Relaxed structures: AuSnInSe3

In AuSnInSe3, one Sn atom in 6 was replaced by Pb or Bi. All runs used one cell of 36 atoms, in which the atoms and the lattice relaxed.

AuSnInSe3 (Cmcm), relaxed in r2SCAN:
{"group": "Cmcm", "cell": {"a": 4.008, "b": 14.364, "c": 10.748}, "sites": [["Au", "4c", 0, 0.3383, 0.25], ["In", "4a", 0, 0, 0], ["Se", "4c", 0, 0.054, 0.25], ["Se", "8f", 0, 0.3696, 0.0244], ["Sn", "4c", 0, 0.3104, 0.75]]}

AuSnInSe3 (Cmcm), relaxed in PBEsol:
{"group": "Cmcm", "cell": {"a": 3.985, "b": 13.915, "c": 10.713}, "sites": [["Au", "4c", 0, 0.3394, 0.25], ["In", "4a", 0, 0, 0], ["Se", "4c", 0, 0.0502, 0.25], ["Se", "8f", 0, 0.3658, 0.0227], ["Sn", "4c", 0, 0.3085, 0.75]]}

Pb substituting for Sn in AuSnInSe3 (Cmcm), 1 in 6, relaxed in r2SCAN:
{"group": "Amm2", "cell": {"a": 10.758, "b": 12.055, "c": 14.399}, "sites": [["Au", "2a", 0, 0, 0.6714], ["Au", "2b", 0.5, 0, 0.9939], ["Au", "4d", 0, 0.1781, 0.1777], ["Au", "4e", 0.5, 0.165, 0.4946], ["In", "4c", 0.2502, 0, 0.3326], ["In", "8f", 0.2502, 0.1665, 0.8336], ["Pb", "2a", 0, 0, 0.0292], ["Se", "2a", 0, 0, 0.3862], ["Se", "2b", 0.5, 0, 0.2767], ["Se", "4c", 0.2253, 0, 0.7039], ["Se", "4c", 0.2757, 0, 0.9632], ["Se", "4d", 0, 0.1711, 0.8863], ["Se", "4e", 0.5, 0.167, 0.7789], ["Se", "8f", 0.2258, 0.1671, 0.2027], ["Se", "8f", 0.2748, 0.1662, 0.4629], ["Sn", "2b", 0.5, 0, 0.6446], ["Sn", "4d", 0, 0.1655, 0.5211], ["Sn", "4e", 0.5, 0.1678, 0.1423]]}

Pb substituting for Sn in AuSnInSe3 (Cmcm), 1 in 6, relaxed in PBEsol:
{"group": "Amm2", "cell": {"a": 10.717, "b": 11.981, "c": 13.959}, "sites": [["Au", "2a", 0, 0, 0.6719], ["Au", "2b", 0.5, 0, 0.9934], ["Au", "4d", 0, 0.1785, 0.179], ["Au", "4e", 0.5, 0.1653, 0.4939], ["In", "4c", 0.2502, 0, 0.3332], ["In", "8f", 0.2504, 0.1666, 0.8332], ["Pb", "2a", 0, 0, 0.0308], ["Se", "2a", 0, 0, 0.3835], ["Se", "2b", 0.5, 0, 0.2808], ["Se", "4c", 0.227, 0, 0.6996], ["Se", "4c", 0.2743, 0, 0.9663], ["Se", "4d", 0, 0.1711, 0.8821], ["Se", "4e", 0.5, 0.167, 0.7822], ["Se", "8f", 0.2275, 0.1667, 0.1992], ["Se", "8f", 0.2731, 0.1666, 0.4668], ["Sn", "2b", 0.5, 0, 0.6423], ["Sn", "4d", 0, 0.1659, 0.5233], ["Sn", "4e", 0.5, 0.1675, 0.1405]]}

Bi substituting for Sn in AuSnInSe3 (Cmcm), 1 in 6, relaxed in r2SCAN:
{"group": "Amm2", "cell": {"a": 10.796, "b": 12.037, "c": 14.235}, "sites": [["Au", "2a", 0, 0, 0.6731], ["Au", "2b", 0.5, 0, 0.9955], ["Au", "4d", 0, 0.1685, 0.1743], ["Au", "4e", 0.5, 0.166, 0.4959], ["Bi", "2a", 0, 0, 0.0151], ["In", "4c", 0.2503, 0, 0.3345], ["In", "8f", 0.2521, 0.1662, 0.8335], ["Se", "2a", 0, 0, 0.388], ["Se", "2b", 0.5, 0, 0.28], ["Se", "4c", 0.2255, 0, 0.7014], ["Se", "4c", 0.2714, 0, 0.9673], ["Se", "4d", 0, 0.1735, 0.8775], ["Se", "4e", 0.5, 0.1668, 0.7824], ["Se", "8f", 0.2252, 0.1655, 0.2023], ["Se", "8f", 0.2746, 0.1667, 0.4653], ["Sn", "2b", 0.5, 0, 0.6443], ["Sn", "4d", 0, 0.1667, 0.5231], ["Sn", "4e", 0.5, 0.1663, 0.1432]]}

Bi substituting for Sn in AuSnInSe3 (Cmcm), 1 in 6, relaxed in PBEsol:
{"group": "Amm2", "cell": {"a": 10.8, "b": 11.945, "c": 13.656}, "sites": [["Au", "2a", 0, 0, 0.6753], ["Au", "2b", 0.5, 0, 0.9901], ["Au", "4d", 0, 0.1695, 0.1771], ["Au", "4e", 0.5, 0.1663, 0.4939], ["Bi", "2a", 0, 0, 0.0152], ["In", "4c", 0.2503, 0, 0.3353], ["In", "8f", 0.2519, 0.1657, 0.8338], ["Se", "2a", 0, 0, 0.3826], ["Se", "2b", 0.5, 0, 0.2865], ["Se", "4c", 0.2276, 0, 0.6958], ["Se", "4c", 0.2689, 0, 0.9726], ["Se", "4d", 0, 0.1741, 0.869], ["Se", "4e", 0.5, 0.1674, 0.7885], ["Se", "8f", 0.2272, 0.165, 0.1978], ["Se", "8f", 0.2726, 0.1672, 0.471], ["Sn", "2b", 0.5, 0, 0.6435], ["Sn", "4d", 0, 0.167, 0.5243], ["Sn", "4e", 0.5, 0.165, 0.1416]]}
